Relaxed structures: Pt3CuAl4

In Pt3CuAl4, every Pt atom was replaced by Ni, Ru or Ag. Each began in the structure of Pt3CuAl4, and the atoms and the lattice relaxed within its symmetry.

Pt3CuAl4 (Pmmm), relaxed in r2SCAN (VASP):
{"group": "Pmmm", "cell": {"a": 3.342, "b": 4.101, "c": 8.194}, "sites": [["Al", "1f", 0.5, 0.5, 0], ["Al", "1h", 0.5, 0.5, 0.5], ["Al", "2s", 0.5, 0, 0.2549], ["Cu", "1c", 0, 0, 0.5], ["Pt", "1a", 0, 0, 0], ["Pt", "2r", 0, 0.5, 0.2531]]}

Pt3CuAl4 (Pmmm), relaxed in PBEsol (GPAW):
{"group": "Pmmm", "cell": {"a": 3.333, "b": 4.108, "c": 8.206}, "sites": [["Al", "1f", 0.5, 0.5, 0], ["Al", "1h", 0.5, 0.5, 0.5], ["Al", "2s", 0.5, 0, 0.2549], ["Cu", "1c", 0, 0, 0.5], ["Pt", "1a", 0, 0, 0], ["Pt", "2r", 0, 0.5, 0.2528]]}

Pt3CuAl4 (Pmmm), relaxed in AM05 (VASP):
{"group": "Pmmm", "cell": {"a": 3.333, "b": 4.09, "c": 8.172}, "sites": [["Al", "1f", 0.5, 0.5, 0], ["Al", "1h", 0.5, 0.5, 0.5], ["Al", "2s", 0.5, 0, 0.2549], ["Cu", "1c", 0, 0, 0.5], ["Pt", "1a", 0, 0, 0], ["Pt", "2r", 0, 0.5, 0.2523]]}

Pt3CuAl4 (Pmmm), relaxed in MS2 (GPAW):
{"group": "Pmmm", "cell": {"a": 3.318, "b": 4.109, "c": 8.213}, "sites": [["Al", "1f", 0.5, 0.5, 0], ["Al", "1h", 0.5, 0.5, 0.5], ["Al", "2s", 0.5, 0, 0.2548], ["Cu", "1c", 0, 0, 0.5], ["Pt", "1a", 0, 0, 0], ["Pt", "2r", 0, 0.5, 0.2525]]}

Ni3CuAl4 (Pmmm), relaxed in PBEsol (GPAW):
{"group": "Pmmm", "cell": {"a": 2.887, "b": 4.079, "c": 8.174}, "sites": [["Al", "1f", 0.5, 0.5, 0], ["Al", "1h", 0.5, 0.5, 0.5], ["Al", "2s", 0.5, 0, 0.2423], ["Cu", "1c", 0, 0, 0.5], ["Ni", "1a", 0, 0, 0], ["Ni", "2r", 0, 0.5, 0.2514]]}

Ni3CuAl4 (Pmmm), relaxed in AM05 (VASP):
{"group": "Pmmm", "cell": {"a": 2.883, "b": 4.073, "c": 8.161}, "sites": [["Al", "1f", 0.5, 0.5, 0], ["Al", "1h", 0.5, 0.5, 0.5], ["Al", "2s", 0.5, 0, 0.2424], ["Cu", "1c", 0, 0, 0.5], ["Ni", "1a", 0, 0, 0], ["Ni", "2r", 0, 0.5, 0.2514]]}

Ru3CuAl4 (Pmmm), relaxed in PBEsol (GPAW):
{"group": "Pmmm", "cell": {"a": 3.055, "b": 4.132, "c": 8.339}, "sites": [["Al", "1f", 0.5, 0.5, 0], ["Al", "1h", 0.5, 0.5, 0.5], ["Al", "2s", 0.5, 0, 0.2406], ["Cu", "1c", 0, 0, 0.5], ["Ru", "1a", 0, 0, 0], ["Ru", "2r", 0, 0.5, 0.2644]]}

Ru3CuAl4 (Pmmm), relaxed in AM05 (VASP):
{"group": "Pmmm", "cell": {"a": 3.046, "b": 4.124, "c": 8.316}, "sites": [["Al", "1f", 0.5, 0.5, 0], ["Al", "1h", 0.5, 0.5, 0.5], ["Al", "2s", 0.5, 0, 0.2408], ["Cu", "1c", 0, 0, 0.5], ["Ru", "1a", 0, 0, 0], ["Ru", "2r", 0, 0.5, 0.2642]]}

Ag3CuAl4 (Pmmm), relaxed in PBEsol (GPAW):
{"group": "Pmmm", "cell": {"a": 3.838, "b": 4.014, "c": 8.047}, "sites": [["Ag", "1a", 0, 0, 0], ["Ag", "2r", 0, 0.5, 0.2591], ["Al", "1f", 0.5, 0.5, 0], ["Al", "1h", 0.5, 0.5, 0.5], ["Al", "2s", 0.5, 0, 0.2615], ["Cu", "1c", 0, 0, 0.5]]}

Ag3CuAl4 (Pmmm), relaxed in AM05 (VASP):
{"group": "Pmmm", "cell": {"a": 3.836, "b": 4.004, "c": 8.026}, "sites": [["Ag", "1a", 0, 0, 0], ["Ag", "2r", 0, 0.5, 0.2591], ["Al", "1f", 0.5, 0.5, 0], ["Al", "1h", 0.5, 0.5, 0.5], ["Al", "2s", 0.5, 0, 0.2613], ["Cu", "1c", 0, 0, 0.5]]}

Ag3CuAl4 (Pmmm), relaxed in MS2 (GPAW):
{"group": "Pmmm", "cell": {"a": 3.835, "b": 4.021, "c": 8.055}, "sites": [["Ag", "1a", 0, 0, 0], ["Ag", "2r", 0, 0.5, 0.2589], ["Al", "1f", 0.5, 0.5, 0], ["Al", "1h", 0.5, 0.5, 0.5], ["Al", "2s", 0.5, 0, 0.2621], ["Cu", "1c", 0, 0, 0.5]]}

Ni3CuAl4 (Pmmm), held on the lattice of Pt3CuAl4, relaxed in r2SCAN (VASP):
{"group": "Pmmm", "cell": {"a": 3.342, "b": 4.101, "c": 8.195}, "sites": [["Al", "1f", 0.5, 0.5, 0], ["Al", "1h", 0.5, 0.5, 0.5], ["Al", "2s", 0.5, 0, 0.2415], ["Cu", "1c", 0, 0, 0.5], ["Ni", "1a", 0, 0, 0], ["Ni", "2r", 0, 0.5, 0.2476]]}

Ni3CuAl4 (Pmmm), held on the lattice of Pt3CuAl4, relaxed in PBEsol (GPAW):
{"group": "Pmmm", "cell": {"a": 3.333, "b": 4.108, "c": 8.206}, "sites": [["Al", "1f", 0.5, 0.5, 0], ["Al", "1h", 0.5, 0.5, 0.5], ["Al", "2s", 0.5, 0, 0.2413], ["Cu", "1c", 0, 0, 0.5], ["Ni", "1a", 0, 0, 0], ["Ni", "2r", 0, 0.5, 0.2477]]}

Ni3CuAl4 (Pmmm), held on the lattice of Pt3CuAl4, relaxed in AM05 (VASP):
{"group": "Pmmm", "cell": {"a": 3.332, "b": 4.09, "c": 8.173}, "sites": [["Al", "1f", 0.5, 0.5, 0], ["Al", "1h", 0.5, 0.5, 0.5], ["Al", "2s", 0.5, 0, 0.2418], ["Cu", "1c", 0, 0, 0.5], ["Ni", "1a", 0, 0, 0], ["Ni", "2r", 0, 0.5, 0.2481]]}
